Relaxed structures: CaPbCdO2Cl2

In CaPbCdO2Cl2, a fraction x of the Cl atoms was replaced by I. Every composition used one cell of 7 atoms with 2 of these sites, and the atoms and the lattice relaxed.

CaPbCdO2Cl2 (Cm), relaxed in PBEsol (our DFT code):
{"group": "Cm", "cell": {"a": 12.396, "b": 3.809, "c": 7.16, "beta": 122.73}, "sites": [["Ca", "2a", 0.4863, 0.5, 0.9994], ["Cd", "2a", 0.1953, 0, 0.7564], ["Cl", "2a", 0.1154, 0.5, 0.3807], ["Cl", "2a", 0.2738, 0.5, 0.0728], ["O", "2a", 0.013, 0, 0.7036], ["O", "2a", 0.3821, 0, 0.8272], ["Pb", "2a", 0.3919, 0, 0.5212]]}

CaPbCdO2Cl2 (Cm), relaxed in r2SCAN+rVV10 (our DFT code):
{"group": "Cm", "cell": {"a": 12.304, "b": 3.796, "c": 7.234, "beta": 122.77}, "sites": [["Ca", "2a", 0.4946, 0.5, 0.0026], ["Cd", "2a", 0.1964, 0, 0.7549], ["Cl", "2a", 0.1131, 0.5, 0.3838], ["Cl", "2a", 0.2665, 0.5, 0.0678], ["O", "2a", 0.0112, 0, 0.698], ["O", "2a", 0.3863, 0, 0.8315], ["Pb", "2a", 0.3898, 0, 0.5227]]}

CaPbCdO2Cl2 (Cm), relaxed in MS-B86bl (VASP):
{"group": "Cm", "cell": {"a": 12.765, "b": 3.901, "c": 7.351, "beta": 122.28}, "sites": [["Ca", "2a", 0.4817, 0.5, 0], ["Cd", "2a", 0.1954, 0, 0.7597], ["Cl", "2a", 0.1116, 0.5, 0.3665], ["Cl", "2a", 0.2765, 0.5, 0.0711], ["O", "2a", 0.016, 0, 0.7102], ["O", "2a", 0.3779, 0, 0.82], ["Pb", "2a", 0.3989, 0, 0.5338]]}

CaPbCdO2ICl (Cm), relaxed in PBEsol (our DFT code):
{"group": "Cm", "cell": {"a": 12.471, "b": 3.948, "c": 7.534, "beta": 121.75}, "sites": [["Ca", "2a", 0.0278, 0, 0.031], ["Cd", "2a", 0.3023, 0.5, 0.2235], ["Cl", "2a", 0.2239, 0, 0.9361], ["I", "2a", 0.3765, 0, 0.6141], ["O", "2a", 0.1199, 0.5, 0.1775], ["O", "2a", 0.4884, 0.5, 0.2923], ["Pb", "2a", 0.1031, 0.5, 0.4642]]}

CaPbCdO2ICl (Cm), relaxed in r2SCAN+rVV10 (our DFT code):
{"group": "Cm", "cell": {"a": 12.525, "b": 3.955, "c": 7.563, "beta": 121.9}, "sites": [["Ca", "2a", 0.0262, 0, 0.0292], ["Cd", "2a", 0.3022, 0.5, 0.2244], ["Cl", "2a", 0.2248, 0, 0.9373], ["I", "2a", 0.3787, 0, 0.6157], ["O", "2a", 0.1198, 0.5, 0.1786], ["O", "2a", 0.4881, 0.5, 0.2917], ["Pb", "2a", 0.1023, 0.5, 0.4618]]}

CaPbCdO2ICl (Cm), relaxed in MS-B86bl (VASP):
{"group": "Cm", "cell": {"a": 12.741, "b": 4.058, "c": 7.828, "beta": 121.26}, "sites": [["Ca", "2a", 0.03, 0, 0.0311], ["Cd", "2a", 0.3035, 0.5, 0.227], ["Cl", "2a", 0.227, 0, 0.9498], ["I", "2a", 0.376, 0, 0.6175], ["O", "2a", 0.1207, 0.5, 0.1783], ["O", "2a", 0.4871, 0.5, 0.2872], ["Pb", "2a", 0.0978, 0.5, 0.4477]]}

CaPbCdO2I2 (Cm), relaxed in PBEsol (our DFT code):
{"group": "Cm", "cell": {"a": 12.301, "b": 3.99, "c": 8.116, "beta": 122.6}, "sites": [["Ca", "2a", 0.4923, 0.5, 0.9554], ["Cd", "2a", 0.1975, 0, 0.7541], ["I", "2a", 0.116, 0.5, 0.4041], ["I", "2a", 0.2616, 0.5, 0.0819], ["O", "2a", 0.0076, 0, 0.6926], ["O", "2a", 0.391, 0, 0.8295], ["Pb", "2a", 0.392, 0, 0.5438]]}

CaPbCdO2I2 (Cm), relaxed in MS-B86bl (VASP):
{"group": "Cm", "cell": {"a": 12.488, "b": 4.111, "c": 8.482, "beta": 121.21}, "sites": [["Ca", "2a", 0.0132, 0, 0.0551], ["Cd", "2a", 0.304, 0.5, 0.2487], ["I", "2a", 0.243, 0, 0.93], ["I", "2a", 0.3757, 0, 0.5803], ["O", "2a", 0.1104, 0.5, 0.1738], ["O", "2a", 0.4928, 0.5, 0.3074], ["Pb", "2a", 0.1029, 0.5, 0.4434]]}
